Relaxed structures: TaN

In TaN, every N atom was replaced by C, P or As. Each began in the structure of TaN, and the atoms and the lattice relaxed within its symmetry.

TaAs (P-6m2), relaxed in PBE (VASP):
{"group": "P-6m2", "cell": {"a": 3.417, "c": 3.486}, "sites": [["As", "1e", "2/3", "1/3", 0], ["Ta", "1b", 0, 0, 0.5]]}

TaC (P-6m2), held on the lattice of TaN, relaxed in PBE (VASP):
{"group": "P-6m2", "cell": {"a": 2.952, "c": 2.9}, "sites": [["C", "1e", "2/3", "1/3", 0], ["Ta", "1b", 0, 0, 0.5]]}
